Tetragonal Cu2AuAl from first principles

This crystal was derived from Pd2AuAl (P4/mmm) by replacing Pd by Cu.

r2SCAN: meta-GGA DFT (VASP), gave the structure
HSE06: hybrid DFT (VASP), at the r2SCAN geometry
PBEsol: plane-wave DFT (VASP), relaxed for itself
PET-OMAD-S: machine-learned potential, relaxed for itself

Computing times, on virtual CPUs of a shared Intel Xeon server
Method | k-points | One run
r2SCAN (VASP) | 12×12×5 | not given
PBEsol (VASP) | 12×12×5 | not given
SCAN (GPAW) | 12×12×5 | 2.2 min on 2 CPUs
HSE06 (VASP) | 12×12×6 | not given
HSE12s (VASP) | 12×12×6 | not given
PET-OMAD-S | n/a | under 1 s on 1 CPU
One run is the wall time to compute the 4-atom cell from scratch, at fixed geometry with those k-points, plus any analysis of its bands, orbitals and charges, which differs between methods. HSE06 (VASP) takes its exact exchange from every second k-point along each axis.

The cell's proportions changed by 36% as it relaxed. A machine-learned potential finds that this structure, once disturbed, distorts and gains at least 12 meV per atom. The Fermi velocity is from interpolated bands, which at times puts it 10 to 20% too low. HSE06 tends to make a metal's bands too wide and its moments too large, so a GGA is often nearer to measurement. The density of states is a broadened average over interpolated bands, and can be 20% or more from the value at the Fermi level itself.

{"space_group": "P4/mmm (No. 123)", "abc_angstrom": [3.127, 3.127, 5.599], "angles": [90, 90, 90], "sites": [["Al", "1d", 0.5, 0.5, 0.5], ["Cu", "2g", 0, 0, 0.2698], ["Au", "1c", 0.5, 0.5, 0]]}

At 0 K, r2SCAN finds almost no stiffness against one strain.

Property | r2SCAN | HSE06 | PBEsol | PET-OMAD-S
Formation energy (eV/atom) | −0.195 | n/a | −0.202 | −0.201
Volume per atom (Å³) | 13.69 | n/a | 13.52 | 13.49
Density of states at E_F (states/eV per atom) | 0.30 | 0.23 | 0.32 | n/a
Highest phonon at Γ (cm⁻¹) | n/a | n/a | 285 | 286
Mean Fermi velocity (10⁵ m/s) | 9.8 | 12.7 | 9.3 | n/a

It has no band gap in r2SCAN. It has none in HSE06 or HSE12s either. The force field EAM has no result, as it relaxes the parent to another structure.